Relaxed structures: Mg3ZnO4

One point defect at a time was put into Mg3ZnO4: Mg vacancy (site 1 of 2); Zn vacancy. The perfect cell has 32 atoms. Its lattice was held, and the atoms relaxed.

A neutral Zn vacancy in Mg3ZnO4 (R-3m), 32-atom cell, spin-polarized, relaxed in PBEsol (VASP):
{"group": "R-3m", "cell": {"a": 5.983, "c": 29.222}, "sites": [["Mg", "3b", 0, 0, 0.5], ["Mg", "6c", 0, 0, 0.2484], ["Mg", "9d", 0, 0.5, 0.5], ["Mg", "18h", 0.0049, 0.5024, 0.7485], ["O", "6c", 0, 0, 0.1239], ["O", "6c", 0, 0, 0.3767], ["O", "18h", 0.0004, 0.5002, 0.1254], ["O", "18h", 0.0188, 0.5094, 0.3763], ["Zn", "9e", 0, 0.5, 0]]}
